Computed properties of Cr2Rh3Cu (P4/mmm)

The starting structure is a calculated one from the Alexandria database (agm005779524).

How was it computed?
The geometry is from PBEsol (VASP, 500 eV cutoff) under symmetry constraints. Values from the machine-learned potential SevenNet-0 follow a separate relaxation.

Computing times, on virtual CPUs of a shared Intel Xeon server
Method | k-points | One run
PBEsol (VASP) | 13×13×3 | not given
rMGGAC (VASP) | 13×13×3 | not given
SevenNet-0 | n/a | under 1 s on 1 CPU
PBEsol+DMFT (w2dynamics) | 18×18×4 | 9.5 min on 16 CPUs
One run is the wall time to compute the 6-atom cell from scratch, at fixed geometry with those k-points, plus any analysis of its bands, orbitals and charges, which differs between methods. DMFT's k-points and times are for primitive cells, which can have fewer atoms, and one run covers its bands and all the iterations of its loop.

The properties listed below are for a state with no moment on Cr. The density of states is a broadened average over interpolated bands, and can be 20% or more from the value at the Fermi level itself.

Where are the atoms?
Tetragonal, P4/mmm (No. 123), with a = 2.650 Å, c = 10.671 Å
Cr 2g (0, 0, 0.1694)
Cu 1b (0, 0, 1/2)
Rh 1c (1/2, 1/2, 0), 2h (1/2, 1/2, 0.3260)

What does the calculation predict?
Formation energy (eV/atom): PBEsol gives −0.044, SevenNet-0 gives −0.100
Volume per atom (Å³): PBEsol gives 12.49, SevenNet-0 gives 13.19
Bulk modulus (GPa): SevenNet-0 gives 220
Density of states at E_F (states/eV per atom): PBEsol gives 1.00

It has no band gap in PBEsol, and the states at the Fermi level are mainly Cr d and Rh d. Dynamical mean-field theory (PBEsol+DMFT in w2dynamics; U = 4.5 eV and J = 0.7 eV on Cr d; U = 4.5 eV and J = 0.67 eV on Rh d) describes the paramagnet at 600 K. Such results depend on U and J. The paramagnet is a Fermi liquid. It has a mass enhancement of 1.4 and no large unscreened d moment.

What is known of its stability?
At 0 K, SevenNet-0 finds no imaginary vibration in a supercell of 24 atoms.